Relaxed structures: SnSiO4

Biaxial strain was applied to SnSiO4 in the (001) plane. Positive strain is tensile. Indices refer to the conventional cell of the ordered crystal (P2). The atoms and the rest of the lattice relaxed, so that the only stress is the imposed one.

SnSiO4 (P2), -1% biaxial strain in the (001) plane, relaxed in PBE (VASP):
{"group": "P2", "cell": {"a": 5.795, "b": 5.092, "c": 9.537, "beta": 91.68}, "sites": [["O", "2e", 0.0221, 0.3616, 0.3178], ["O", "2e", 0.1579, 0.9071, 0.769], ["O", "2e", 0.2785, 0.8559, 0.4572], ["O", "2e", 0.2912, 0.3459, 0.894], ["O", "2e", 0.3243, 0.7936, 0.1268], ["O", "2e", 0.4242, 0.2348, 0.6302], ["Si", "1d", 0.5, 0.0438, 0.5], ["Si", "2e", 0.2156, 0.2181, 0.7441], ["Sn", "1c", 0.5, 0.5773, 0], ["Sn", "2e", 0.1276, 0.7225, 0.2854]]}

SnSiO4 (P2), +1% biaxial strain in the (001) plane, relaxed in PBE (VASP):
{"group": "P2", "cell": {"a": 5.912, "b": 5.195, "c": 9.436, "beta": 91.45}, "sites": [["O", "2e", 0.0147, 0.3748, 0.3212], ["O", "2e", 0.1432, 0.9202, 0.7697], ["O", "2e", 0.2827, 0.8567, 0.4559], ["O", "2e", 0.2867, 0.345, 0.8947], ["O", "2e", 0.331, 0.7792, 0.1284], ["O", "2e", 0.4202, 0.227, 0.6304], ["Si", "1d", 0.5, 0.0396, 0.5], ["Si", "2e", 0.2105, 0.2215, 0.7428], ["Sn", "1c", 0.5, 0.5635, 0], ["Sn", "2e", 0.1273, 0.724, 0.2854]]}

SnSiO4 (P2), +2% biaxial strain in the (001) plane, relaxed in PBE (VASP):
{"group": "P2", "cell": {"a": 5.97, "b": 5.247, "c": 9.391, "beta": 91.26}, "sites": [["O", "2e", 0.0104, 0.3821, 0.3225], ["O", "2e", 0.1353, 0.9272, 0.7699], ["O", "2e", 0.2848, 0.8568, 0.4551], ["O", "2e", 0.2853, 0.3435, 0.8952], ["O", "2e", 0.3338, 0.7718, 0.129], ["O", "2e", 0.4179, 0.2231, 0.6304], ["Si", "1d", 0.5, 0.0374, 0.5], ["Si", "2e", 0.2082, 0.2234, 0.7423], ["Sn", "1c", 0.5, 0.5562, 0], ["Sn", "2e", 0.1275, 0.7252, 0.2853]]}

SnSiO4 (P2), +2% biaxial strain in the (001) plane, other dimensions held, relaxed in PBE (VASP):
{"group": "P2", "cell": {"a": 5.97, "b": 5.247, "c": 9.484, "beta": 91.61}, "sites": [["O", "2e", 0.0119, 0.3827, 0.3214], ["O", "2e", 0.1367, 0.9272, 0.7676], ["O", "2e", 0.287, 0.8571, 0.4518], ["O", "2e", 0.291, 0.3426, 0.8915], ["O", "2e", 0.3273, 0.7698, 0.1251], ["O", "2e", 0.4147, 0.224, 0.6279], ["Si", "1d", 0.5, 0.0383, 0.5], ["Si", "2e", 0.2087, 0.2238, 0.7405], ["Sn", "1c", 0.5, 0.5563, 0], ["Sn", "2e", 0.1286, 0.7255, 0.2836]]}
